Relaxed structures: Rb3CrF6

In Rb3CrF6, every F atom was replaced by H, Cl or Br. Each began in the structure of Rb3CrF6, and the atoms and the lattice relaxed within its symmetry.

Rb3CrF6 (I4/mmm), spin-polarized, unstable to distortion according to a learned potential, relaxed in LDA+U (SIESTA):
{"group": "I4/mmm", "cell": {"a": 6.162, "c": 9.273}, "sites": [["Cr", "2a", 0, 0, 0], ["F", "4e", 0, 0, 0.212], ["F", "8i", 0, 0.3038, 0], ["Rb", "2b", 0, 0, 0.5], ["Rb", "4d", 0, 0.5, 0.25]]}

Rb3CrH6 (I4/mmm), spin-polarized, unstable to distortion according to a learned potential, relaxed in LDA+U (SIESTA):
{"group": "I4/mmm", "cell": {"a": 5.786, "c": 9.431}, "sites": [["Cr", "2a", 0, 0, 0], ["H", "4e", 0, 0, 0.1909], ["H", "8i", 0, 0.2953, 0], ["Rb", "2b", 0, 0, 0.5], ["Rb", "4d", 0, 0.5, 0.25]]}

Rb3CrCl6 (I4/mmm), spin-polarized, unstable to distortion according to a learned potential, relaxed in LDA+U (SIESTA):
{"group": "I4/mmm", "cell": {"a": 7.468, "c": 11.018}, "sites": [["Cl", "4e", 0, 0, 0.2188], ["Cl", "8i", 0, 0.3053, 0], ["Cr", "2a", 0, 0, 0], ["Rb", "2b", 0, 0, 0.5], ["Rb", "4d", 0, 0.5, 0.25]]}

Rb3CrBr6 (I4/mmm), spin-polarized, unstable to distortion according to a learned potential, relaxed in LDA+U (SIESTA):
{"group": "I4/mmm", "cell": {"a": 7.949, "c": 11.569}, "sites": [["Br", "4e", 0, 0, 0.2219], ["Br", "8i", 0, 0.3062, 0], ["Cr", "2a", 0, 0, 0], ["Rb", "2b", 0, 0, 0.5], ["Rb", "4d", 0, 0.5, 0.25]]}
